Relaxed structures: TaNbV3Mn

In TaNbV3Mn, every V atom was replaced by Cr, Mo or Hf. Each began in the structure of TaNbV3Mn, and the atoms and the lattice relaxed within its symmetry.

TaNbMo3Mn (R3m), held on the lattice of TaNbV3Mn, relaxed in PBE (VASP):
{"group": "R3m", "cell": {"a": 5.043, "c": 11.998}, "sites": [["Mn", "3a", 0, 0, 0.9999], ["Mo", "9b", 0.1667, 0.3333, 0.8333], ["Nb", "3a", 0, 0, 0.3739], ["Ta", "3a", 0, 0, 0.6262]]}
